Relaxed structures: V2In

Biaxial strain was applied to V2In in the (001) plane. Positive strain is tensile. The atoms and the rest of the lattice relaxed, so that the only stress is the imposed one.

V2In (I4/mmm), relaxed in N12 (VASP):
{"group": "I4/mmm", "cell": {"a": 3.164, "c": 9.413}, "sites": [["In", "2a", 0, 0, 0], ["V", "4e", 0, 0, 0.3055]]}

V2In (I4/mmm), relaxed in r2SCAN+SOC (our DFT code):
{"group": "I4/mmm", "cell": {"a": 3.185, "c": 9.385}, "sites": [["In", "2a", 0, 0, 0], ["V", "4e", 0, 0, 0.3074]]}

V2In (I4/mmm), -1% biaxial strain in the (001) plane, relaxed in r2SCAN (our DFT code):
{"group": "I4/mmm", "cell": {"a": 3.153, "c": 9.471}, "sites": [["In", "2a", 0, 0, 0], ["V", "4e", 0, 0, 0.3069]]}

V2In (I4/mmm), -1% biaxial strain in the (001) plane, relaxed in PBEsol (our DFT code):
{"group": "I4/mmm", "cell": {"a": 3.132, "c": 9.398}, "sites": [["In", "2a", 0, 0, 0], ["V", "4e", 0, 0, 0.3067]]}

V2In (I4/mmm), -1% biaxial strain in the (001) plane, relaxed in N12 (VASP):
{"group": "I4/mmm", "cell": {"a": 3.132, "c": 9.514}, "sites": [["In", "2a", 0, 0, 0], ["V", "4e", 0, 0, 0.305]]}

V2In (I4/mmm), -1% biaxial strain in the (001) plane, relaxed in LDA (GPAW):
{"group": "I4/mmm", "cell": {"a": 3.102, "c": 9.285}, "sites": [["In", "2a", 0, 0, 0], ["V", "4e", 0, 0, 0.3069]]}

V2In (I4/mmm), -1% biaxial strain in the (001) plane, relaxed in r2SCAN+SOC (our DFT code):
{"group": "I4/mmm", "cell": {"a": 3.153, "c": 9.468}, "sites": [["In", "2a", 0, 0, 0], ["V", "4e", 0, 0, 0.3069]]}

V2In (I4/mmm), -1% biaxial strain in the (001) plane, relaxed in HSE06 (our DFT code):
{"group": "I4/mmm", "cell": {"a": 3.129, "c": 9.521}, "sites": [["In", "2a", 0, 0, 0], ["V", "4e", 0, 0, 0.3058]]}

V2In (I4/mmm), -2% biaxial strain in the (001) plane, relaxed in r2SCAN (our DFT code):
{"group": "I4/mmm", "cell": {"a": 3.121, "c": 9.559}, "sites": [["In", "2a", 0, 0, 0], ["V", "4e", 0, 0, 0.3065]]}

V2In (I4/mmm), -2% biaxial strain in the (001) plane, relaxed in PBEsol (our DFT code):
{"group": "I4/mmm", "cell": {"a": 3.1, "c": 9.485}, "sites": [["In", "2a", 0, 0, 0], ["V", "4e", 0, 0, 0.3063]]}

V2In (I4/mmm), -2% biaxial strain in the (001) plane, relaxed in N12 (VASP):
{"group": "I4/mmm", "cell": {"a": 3.1, "c": 9.604}, "sites": [["In", "2a", 0, 0, 0], ["V", "4e", 0, 0, 0.3047]]}

V2In (I4/mmm), -2% biaxial strain in the (001) plane, relaxed in LDA (GPAW):
{"group": "I4/mmm", "cell": {"a": 3.07, "c": 9.373}, "sites": [["In", "2a", 0, 0, 0], ["V", "4e", 0, 0, 0.3066]]}

V2In (I4/mmm), -2% biaxial strain in the (001) plane, relaxed in r2SCAN+SOC (our DFT code):
{"group": "I4/mmm", "cell": {"a": 3.121, "c": 9.556}, "sites": [["In", "2a", 0, 0, 0], ["V", "4e", 0, 0, 0.3066]]}

V2In (I4/mmm), -2% biaxial strain in the (001) plane, relaxed in HSE06 (our DFT code):
{"group": "I4/mmm", "cell": {"a": 3.097, "c": 9.606}, "sites": [["In", "2a", 0, 0, 0], ["V", "4e", 0, 0, 0.3055]]}

V2In (I4/mmm), -3% biaxial strain in the (001) plane, relaxed in r2SCAN (our DFT code):
{"group": "I4/mmm", "cell": {"a": 3.089, "c": 9.654}, "sites": [["In", "2a", 0, 0, 0], ["V", "4e", 0, 0, 0.3062]]}

V2In (I4/mmm), -3% biaxial strain in the (001) plane, relaxed in PBEsol (our DFT code):
{"group": "I4/mmm", "cell": {"a": 3.069, "c": 9.579}, "sites": [["In", "2a", 0, 0, 0], ["V", "4e", 0, 0, 0.306]]}

V2In (I4/mmm), -3% biaxial strain in the (001) plane, relaxed in N12 (VASP):
{"group": "I4/mmm", "cell": {"a": 3.069, "c": 9.699}, "sites": [["In", "2a", 0, 0, 0], ["V", "4e", 0, 0, 0.3044]]}

V2In (I4/mmm), -3% biaxial strain in the (001) plane, relaxed in LDA (GPAW):
{"group": "I4/mmm", "cell": {"a": 3.039, "c": 9.467}, "sites": [["In", "2a", 0, 0, 0], ["V", "4e", 0, 0, 0.3063]]}

V2In (I4/mmm), -3% biaxial strain in the (001) plane, relaxed in r2SCAN+SOC (our DFT code):
{"group": "I4/mmm", "cell": {"a": 3.089, "c": 9.65}, "sites": [["In", "2a", 0, 0, 0], ["V", "4e", 0, 0, 0.3062]]}

V2In (I4/mmm), -3% biaxial strain in the (001) plane, relaxed in HSE06 (our DFT code):
{"group": "I4/mmm", "cell": {"a": 3.066, "c": 9.695}, "sites": [["In", "2a", 0, 0, 0], ["V", "4e", 0, 0, 0.3053]]}

V2In (I4/mmm), -3% biaxial strain in the (001) plane, other dimensions held, relaxed in r2SCAN (our DFT code):
{"group": "I4/mmm", "cell": {"a": 3.089, "c": 9.388}, "sites": [["In", "2a", 0, 0, 0], ["V", "4e", 0, 0, 0.3074]]}

V2In (I4/mmm), -3% biaxial strain in the (001) plane, other dimensions held, relaxed in PBEsol (our DFT code):
{"group": "I4/mmm", "cell": {"a": 3.069, "c": 9.316}, "sites": [["In", "2a", 0, 0, 0], ["V", "4e", 0, 0, 0.3073]]}

V2In (I4/mmm), -3% biaxial strain in the (001) plane, other dimensions held, relaxed in N12 (VASP):
{"group": "I4/mmm", "cell": {"a": 3.069, "c": 9.412}, "sites": [["In", "2a", 0, 0, 0], ["V", "4e", 0, 0, 0.3058]]}

V2In (I4/mmm), -3% biaxial strain in the (001) plane, other dimensions held, relaxed in LDA (GPAW):
{"group": "I4/mmm", "cell": {"a": 3.039, "c": 9.201}, "sites": [["In", "2a", 0, 0, 0], ["V", "4e", 0, 0, 0.3076]]}

V2In (I4/mmm), -3% biaxial strain in the (001) plane, other dimensions held, relaxed in r2SCAN+SOC (our DFT code):
{"group": "I4/mmm", "cell": {"a": 3.089, "c": 9.385}, "sites": [["In", "2a", 0, 0, 0], ["V", "4e", 0, 0, 0.3075]]}

V2In (I4/mmm), -3% biaxial strain in the (001) plane, other dimensions held, relaxed in HSE06 (our DFT code):
{"group": "I4/mmm", "cell": {"a": 3.066, "c": 9.441}, "sites": [["In", "2a", 0, 0, 0], ["V", "4e", 0, 0, 0.3064]]}
